Crystal record: ScSb3Se4Te2 (Cm)

The starting structure is that of Sb2Se2Te (R3m), with 1/4 of the Sb replaced by Sc in one ordered arrangement.

Method
Structure relaxed by r2SCAN+D3(BJ) in the program VASP. Also run on that structure: the hybrid HSE06 (VASP). Relaxed separately: rev-vdW-DF2 (VASP).

Computing times, on virtual CPUs of a shared Intel Xeon server
Method | k-points | One run
r2SCAN+D3(BJ) (VASP) | 6×4×6 | not given
r2SCAN+D3(BJ) (GPAW) | 6×4×6 | 17 min on 8 CPUs
rev-vdW-DF2 (VASP) | 6×4×6 | not given
r2SCAN (VASP) | 6×4×6 | not given
HSE06 (VASP) | 3×2×3 | not given
One run is the wall time to compute the 10-atom cell from scratch, at fixed geometry with those k-points, plus any analysis of its bands, orbitals and charges, which differs between methods.

Spin-orbit coupling is left out of the properties listed below, though the crystal holds Sb and Te.

Structure
{"space_group": "Cm (No. 8)", "abc_angstrom": [19.735, 4.046, 7.098], "angles": [90, 96.5, 90], "sites": [["Sc", "2a", 0.4176, 0, 0.8012], ["Se", "2a", 0.9982, 0, 0.9818], ["Se", "2a", 0.3404, 0, 0.1029], ["Se", "2a", 0.5013, 0, 0.5178], ["Se", "2a", 0.8436, 0, 0.6214], ["Sb", "2a", 0.9093, 0, 0.3068], ["Sb", "2a", 0.6047, 0, 0.201], ["Sb", "2a", 0.0937, 0, 0.7021], ["Te", "2a", 0.1899, 0, 0.4009], ["Te", "2a", 0.6885, 0, 0.8931]]}

Properties
Property | r2SCAN+D3(BJ) | HSE06 | rev-vdW-DF2
Band gap (eV) | 0.75 | 0.97 | 0.50
Formation energy (eV/atom) | −0.649 | n/a | −0.582
Volume per atom (Å³) | 28.15 | n/a | 28.12
Harmonic-mean electron mass (m_e) | 0.251 | n/a | 0.210
Harmonic-mean hole mass (m_e) | 0.84 | n/a | 0.65

In r2SCAN+D3(BJ) the gap is indirect; the valence edge is mainly Se p and Te p.

Stability
At 0 K, the machine-learned potential PET-OMat-S+D3(BJ) finds no imaginary vibration in a supercell of 80 atoms.